Relaxed structures: PbC4O4

One point defect at a time was put into PbC4O4: C vacancy (3-fold site); C vacancy (2-fold site); O interstitial. The perfect cell has 36 atoms. Its lattice was held, and the atoms relaxed.

PbC4O4 (I41/amd), relaxed in HSE06:
{"group": "I4_1/amd", "origin": 2, "cell": {"a": 7.406, "c": 10.355}, "sites": [["C", "8e", 0, 0.25, 0.1769], ["C", "8e", 0, 0.25, 0.3169], ["O", "16h", 0, 0.1012, 0.1195], ["Pb", "4a", 0, 0.25, 0.875]]}

PbC4O4 (I41/amd), relaxed in PBEsol:
{"group": "I4_1/amd", "origin": 2, "cell": {"a": 7.363, "c": 10.316}, "sites": [["C", "8e", 0, 0.25, 0.1762], ["C", "8e", 0, 0.25, 0.316], ["O", "16h", 0, 0.0993, 0.1174], ["Pb", "4a", 0, 0.25, 0.875]]}

PbC4O4 (I41/amd), relaxed in r2SCAN:
{"group": "I4_1/amd", "origin": 2, "cell": {"a": 7.363, "c": 10.344}, "sites": [["C", "8e", 0, 0.25, 0.1769], ["C", "8e", 0, 0.25, 0.3166], ["O", "16h", 0, 0.0998, 0.1189], ["Pb", "4a", 0, 0.25, 0.875]]}

PbC4O4 (I41/amd), relaxed in r2SCAN+rVV10:
{"group": "I4_1/amd", "origin": 2, "cell": {"a": 7.312, "c": 10.33}, "sites": [["C", "8e", 0, 0.25, 0.1767], ["C", "8e", 0, 0.25, 0.3165], ["O", "16h", 0, 0.0988, 0.1185], ["Pb", "4a", 0, 0.25, 0.875]]}

A neutral C vacancy (3-fold site) in PbC4O4 (I41/amd), 36-atom cell, spin-polarized, relaxed in HSE06:
35
Lattice="-7.4059 0 0 0 -7.4059 0 0 0 10.3548" pbc="T T T"
O -6.304 -3.703 0.111
O -1.102 -3.703 0.111
C 0 0 0.328
C 0 -3.703 0.707
C 0 0 1.755
C 0 -3.703 2.154
O -6.311 0 2.401
Pb -3.703 0 2.413
O -1.095 0 2.401
O -3.703 -4.806 2.554
O -3.703 -2.6 2.554
C -3.703 -3.703 3.147
C 0 -3.703 3.357
C -3.703 -3.703 4.603
C 0 -3.703 4.81
Pb 0 0 4.776
O -4.805 0 4.92
O -2.601 0 4.92
O 0 -4.815 5.388
O 0 -2.59 5.388
C -3.703 0 5.52
C -3.703 -3.703 5.808
C -3.703 0 6.971
C -3.703 -3.703 7.263
O -4.804 -3.703 7.86
O -2.602 -3.703 7.86
Pb 0 -3.703 8.064
C -3.703 0 8.175
O 0 -6.287 8.656
O 0 -1.119 8.656
C 0 0 9.219
C -3.703 0 9.629
O -3.703 -6.304 10.226
O -3.703 -1.102 10.226
Pb -3.703 -3.703 10.337

A neutral C vacancy (3-fold site) in PbC4O4 (I41/amd), 36-atom cell, spin-polarized, relaxed in PBEsol:
35
Lattice="-7.3628 0 0 0 -7.3628 0 0 0 10.3164" pbc="T T T"
O -6.253 -3.681 0.102
O -1.11 -3.681 0.102
C 0 0 0.321
C 0 -3.681 0.709
C 0 0 1.734
C 0 -3.681 2.15
O -6.259 0 2.397
Pb -3.681 0 2.394
O -1.103 0 2.397
O -3.681 -4.792 2.518
O -3.681 -2.571 2.518
C -3.681 -3.681 3.124
C 0 -3.681 3.367
C -3.681 -3.681 4.572
Pb 0 0 4.736
C 0 -3.681 4.813
O -4.791 0 4.878
O -2.572 0 4.878
O 0 -4.802 5.405
O 0 -2.561 5.405
C -3.681 0 5.489
C -3.681 -3.681 5.791
C -3.681 0 6.933
C -3.681 -3.681 7.239
O -4.791 -3.681 7.846
O -2.572 -3.681 7.846
Pb 0 -3.681 8.029
C -3.681 0 8.152
O 0 -6.237 8.613
O 0 -1.126 8.613
C 0 0 9.197
C -3.681 0 9.597
O -3.681 -6.253 10.206
O -3.681 -1.11 10.206
Pb -3.681 -3.681 10.309

A neutral C vacancy (3-fold site) in PbC4O4 (I41/amd), 36-atom cell, spin-polarized, relaxed in r2SCAN:
35
Lattice="-7.3628 0 0 0 -7.3628 0 0 0 10.3438" pbc="T T T"
O -6.256 -3.681 0.125
O -1.107 -3.681 0.125
C 0 0 0.317
C 0 -3.681 0.725
C 0 0 1.741
C 0 -3.681 2.168
O -6.263 0 2.394
Pb -3.681 0 2.397
O -1.099 0 2.394
O -3.681 -4.789 2.544
O -3.681 -2.573 2.544
C -3.681 -3.681 3.143
C 0 -3.681 3.377
C -3.681 -3.681 4.593
C 0 -3.681 4.825
Pb 0 0 4.774
O -4.788 0 4.898
O -2.575 0 4.898
O 0 -4.798 5.411
O 0 -2.564 5.411
C -3.681 0 5.504
C -3.681 -3.681 5.804
C -3.681 0 6.95
C -3.681 -3.681 7.254
O -4.788 -3.681 7.855
O -2.575 -3.681 7.855
Pb 0 -3.681 8.054
C -3.681 0 8.16
O 0 -6.24 8.631
O 0 -1.123 8.631
C 0 0 9.205
C -3.681 0 9.607
O -3.681 -6.256 10.21
O -3.681 -1.107 10.21
Pb -3.681 -3.681 10.334

A neutral C vacancy (3-fold site) in PbC4O4 (I41/amd), 36-atom cell, spin-polarized, relaxed in r2SCAN+rVV10:
35
Lattice="-7.3123 0 0 0 -7.3123 0 0 0 10.3296" pbc="T T T"
O -6.206 -3.656 0.143
O -1.107 -3.656 0.143
C 0 0 0.302
C 0 -3.656 0.743
C 0 0 1.727
C 0 -3.656 2.187
O -6.214 0 2.379
Pb -3.656 0 2.381
O -1.099 0 2.379
O -3.656 -4.764 2.538
O -3.656 -2.549 2.538
C -3.656 -3.656 3.137
C 0 -3.656 3.397
C -3.656 -3.656 4.587
C 0 -3.656 4.844
Pb 0 0 4.771
O -4.762 0 4.878
O -2.551 0 4.878
O 0 -4.773 5.431
O 0 -2.54 5.431
C -3.656 0 5.485
C -3.656 -3.656 5.798
C -3.656 0 6.929
C -3.656 -3.656 7.247
O -4.762 -3.656 7.848
O -2.55 -3.656 7.848
Pb 0 -3.656 8.046
C -3.656 0 8.14
O 0 -6.19 8.6
O 0 -1.122 8.6
C 0 0 9.177
C -3.656 0 9.586
O -3.656 -6.206 10.189
O -3.656 -1.107 10.189
Pb -3.656 -3.656 10.325

A neutral C vacancy (2-fold site) in PbC4O4 (I41/amd), 36-atom cell, spin-polarized, relaxed in HSE06:
35
Lattice="-7.4059 0 0 0 -7.4059 0 0 0 10.3548" pbc="T T T"
O -6.304 -3.703 0.07
O -1.102 -3.703 0.07
C 0 0 0.287
C 0 -3.703 0.665
C 0 0 1.714
C 0 -3.703 2.113
O -6.311 0 2.36
Pb -3.703 0 2.372
O -1.095 0 2.36
O -3.703 -4.806 2.513
O -3.703 -2.6 2.513
C -3.703 -3.703 3.105
C 0 -3.703 3.316
C -3.703 -3.703 4.561
Pb 0 0 4.734
C 0 -3.703 4.769
O -4.805 0 4.879
O -2.601 0 4.879
O 0 -4.815 5.347
O 0 -2.59 5.347
C -3.703 0 5.478
C -3.703 -3.703 5.767
C -3.703 0 6.929
C -3.703 -3.703 7.222
O -4.804 -3.703 7.818
O -2.602 -3.703 7.818
Pb 0 -3.703 8.023
C -3.703 0 8.134
O 0 -6.287 8.615
O 0 -1.119 8.615
C 0 0 9.178
C -3.703 0 9.587
O -3.703 -6.304 10.184
O -3.703 -1.102 10.184
Pb -3.703 -3.703 10.296

A neutral C vacancy (2-fold site) in PbC4O4 (I41/amd), 36-atom cell, spin-polarized, relaxed in PBEsol:
35
Lattice="-7.3628 0 0 0 -7.3628 0 0 0 10.3164" pbc="T T T"
O -6.253 -3.681 0.061
O -1.11 -3.681 0.061
C 0 0 0.279
C 0 -3.681 0.667
C 0 0 1.692
C 0 -3.681 2.109
O -6.259 0 2.356
Pb -3.681 0 2.353
O -1.103 0 2.356
O -3.681 -4.792 2.477
O -3.681 -2.571 2.477
C -3.681 -3.681 3.083
C 0 -3.681 3.326
C -3.681 -3.681 4.531
Pb 0 0 4.694
C 0 -3.681 4.772
O -4.791 0 4.837
O -2.572 0 4.837
O 0 -4.802 5.363
O 0 -2.561 5.363
C -3.681 0 5.447
C -3.681 -3.681 5.75
C -3.681 0 6.892
C -3.681 -3.681 7.198
O -4.791 -3.681 7.805
O -2.572 -3.681 7.805
Pb 0 -3.681 7.988
C -3.681 0 8.11
O 0 -6.237 8.572
O 0 -1.126 8.572
C 0 0 9.156
C -3.681 0 9.556
O -3.681 -6.253 10.165
O -3.681 -1.11 10.165
Pb -3.681 -3.681 10.268

A neutral C vacancy (2-fold site) in PbC4O4 (I41/amd), 36-atom cell, spin-polarized, relaxed in r2SCAN:
35
Lattice="-7.3628 0 0 0 -7.3628 0 0 0 10.3438" pbc="T T T"
O -6.256 -3.681 0.083
O -1.107 -3.681 0.083
C 0 0 0.276
C 0 -3.681 0.684
C 0 0 1.7
C 0 -3.681 2.127
O -6.263 0 2.353
Pb -3.681 0 2.356
O -1.099 0 2.353
O -3.681 -4.789 2.503
O -3.681 -2.573 2.503
C -3.681 -3.681 3.102
C 0 -3.681 3.336
C -3.681 -3.681 4.552
Pb 0 0 4.733
C 0 -3.681 4.784
O -4.788 0 4.857
O -2.575 0 4.857
O 0 -4.798 5.37
O 0 -2.564 5.37
C -3.681 0 5.463
C -3.681 -3.681 5.763
C -3.681 0 6.909
C -3.681 -3.681 7.212
O -4.788 -3.681 7.814
O -2.575 -3.681 7.814
Pb 0 -3.681 8.013
C -3.681 0 8.119
O 0 -6.24 8.59
O 0 -1.123 8.59
C 0 0 9.164
C -3.681 0 9.566
O -3.681 -6.256 10.169
O -3.681 -1.107 10.169
Pb -3.681 -3.681 10.293

A neutral C vacancy (2-fold site) in PbC4O4 (I41/amd), 36-atom cell, spin-polarized, relaxed in r2SCAN+rVV10:
35
Lattice="-7.3123 0 0 0 -7.3123 0 0 0 10.3296" pbc="T T T"
O -6.206 -3.656 0.102
O -1.107 -3.656 0.102
C 0 0 0.261
C 0 -3.656 0.702
C 0 0 1.686
C 0 -3.656 2.146
O -6.214 0 2.338
Pb -3.656 0 2.339
O -1.099 0 2.338
O -3.656 -4.764 2.497
O -3.656 -2.549 2.497
C -3.656 -3.656 3.096
C 0 -3.656 3.355
C -3.656 -3.656 4.545
Pb 0 0 4.729
C 0 -3.656 4.802
O -4.762 0 4.837
O -2.551 0 4.837
O 0 -4.773 5.39
O 0 -2.54 5.39
C -3.656 0 5.443
C -3.656 -3.656 5.757
C -3.656 0 6.888
C -3.656 -3.656 7.206
O -4.762 -3.656 7.807
O -2.55 -3.656 7.807
Pb 0 -3.656 8.005
C -3.656 0 8.098
O 0 -6.19 8.559
O 0 -1.122 8.559
C 0 0 9.135
C -3.656 0 9.545
O -3.656 -6.206 10.148
O -3.656 -1.107 10.148
Pb -3.656 -3.656 10.284

A neutral O interstitial in PbC4O4 (I41/amd), 36-atom cell, spin-polarized, relaxed in HSE06:
{"group": "P2", "cell": {"a": 7.406, "b": 7.406, "c": 10.355, "beta": 90.0}, "sites": [["C", "2e", 0.2214, 0.9896, 0.9218], ["C", "2e", 0.2354, 0.9987, 0.0615], ["C", "2e", 0.2391, 0.4911, 0.5744], ["C", "2e", 0.2415, 0.4969, 0.4348], ["C", "2e", 0.2422, 0.0027, 0.1778], ["C", "2e", 0.244, 0.5051, 0.3189], ["C", "2e", 0.2506, 0.0032, 0.3181], ["C", "2e", 0.2543, 0.5123, 0.1795], ["O", "1c", 0.5, 0.2961, 0], ["O", "2e", 0.1039, 0.0024, 0.3795], ["O", "2e", 0.1119, 0.493, 0.1154], ["O", "2e", 0.2041, 0.1333, 0.8594], ["O", "2e", 0.227, 0.6378, 0.6338], ["O", "2e", 0.2271, 0.8378, 0.8693], ["O", "2e", 0.2496, 0.3411, 0.6296], ["O", "2e", 0.4018, 0.0033, 0.3706], ["O", "2e", 0.407, 0.5372, 0.1309], ["Pb", "2e", 0.2376, 0.4919, 0.8718], ["Pb", "2e", 0.2402, 0.9943, 0.6254]]}

A neutral O interstitial in PbC4O4 (I41/amd), 36-atom cell, spin-polarized, relaxed in PBEsol:
{"group": "P2", "cell": {"a": 7.363, "b": 7.363, "c": 10.316, "beta": 90.0}, "sites": [["C", "2e", 0.2295, 0.9924, 0.9248], ["C", "2e", 0.232, 0.4939, 0.4384], ["C", "2e", 0.2347, 0.502, 0.3207], ["C", "2e", 0.2353, 0.4916, 0.5777], ["C", "2e", 0.2398, 0.0017, 0.0643], ["C", "2e", 0.2439, 0.0029, 0.1823], ["C", "2e", 0.2498, 0.0017, 0.3222], ["C", "2e", 0.253, 0.5074, 0.1825], ["O", "1c", 0.5, 0.3486, 0], ["O", "2e", 0.1008, 0.9982, 0.384], ["O", "2e", 0.1199, 0.469, 0.1107], ["O", "2e", 0.2104, 0.1384, 0.8606], ["O", "2e", 0.2218, 0.6415, 0.6358], ["O", "2e", 0.239, 0.8391, 0.8712], ["O", "2e", 0.2529, 0.3408, 0.6352], ["O", "2e", 0.4021, 0.0034, 0.3778], ["O", "2e", 0.4101, 0.5523, 0.1425], ["Pb", "2e", 0.2415, 0.4782, 0.8752], ["Pb", "2e", 0.2433, 0.991, 0.6266]]}

A neutral O interstitial in PbC4O4 (I41/amd), 36-atom cell, spin-polarized, relaxed in r2SCAN:
{"group": "P2", "cell": {"a": 7.363, "b": 7.363, "c": 10.344, "beta": 90.0}, "sites": [["C", "2e", 0.2224, 0.9912, 0.9231], ["C", "2e", 0.2354, 0.4901, 0.5741], ["C", "2e", 0.2365, 0.0021, 0.0624], ["C", "2e", 0.2375, 0.4943, 0.4349], ["C", "2e", 0.2404, 0.5028, 0.3183], ["C", "2e", 0.242, 0.0056, 0.1793], ["C", "2e", 0.2498, 0.0057, 0.3191], ["C", "2e", 0.2544, 0.5088, 0.1797], ["O", "1c", 0.5, 0.3188, 0], ["O", "2e", 0.1018, 0.0047, 0.3813], ["O", "2e", 0.1159, 0.4765, 0.1121], ["O", "2e", 0.2047, 0.1361, 0.859], ["O", "2e", 0.2181, 0.6385, 0.6328], ["O", "2e", 0.2277, 0.8374, 0.8711], ["O", "2e", 0.2516, 0.3394, 0.6305], ["O", "2e", 0.4024, 0.0058, 0.3727], ["O", "2e", 0.4089, 0.5467, 0.1344], ["Pb", "2e", 0.239, 0.4827, 0.8727], ["Pb", "2e", 0.2414, 0.9919, 0.6253]]}

A neutral O interstitial in PbC4O4 (I41/amd), 36-atom cell, spin-polarized, relaxed in r2SCAN+rVV10:
{"group": "P2", "cell": {"a": 7.312, "b": 7.312, "c": 10.33, "beta": 90.0}, "sites": [["C", "2e", 0.2211, 0.9906, 0.9229], ["C", "2e", 0.2352, 0.4884, 0.5736], ["C", "2e", 0.2379, 0.0033, 0.0621], ["C", "2e", 0.2384, 0.4936, 0.4342], ["C", "2e", 0.2411, 0.503, 0.3174], ["C", "2e", 0.2429, 0.008, 0.1792], ["C", "2e", 0.2505, 0.0091, 0.3192], ["C", "2e", 0.254, 0.5093, 0.1786], ["O", "1c", 0.5, 0.3112, 0], ["O", "2e", 0.1016, 0.0074, 0.3815], ["O", "2e", 0.1142, 0.4752, 0.1116], ["O", "2e", 0.1985, 0.1353, 0.8581], ["O", "2e", 0.213, 0.6369, 0.6328], ["O", "2e", 0.2287, 0.8352, 0.8716], ["O", "2e", 0.255, 0.3368, 0.6298], ["O", "2e", 0.404, 0.0106, 0.373], ["O", "2e", 0.4085, 0.5487, 0.1319], ["Pb", "2e", 0.2394, 0.4818, 0.8728], ["Pb", "2e", 0.2414, 0.9908, 0.6249]]}
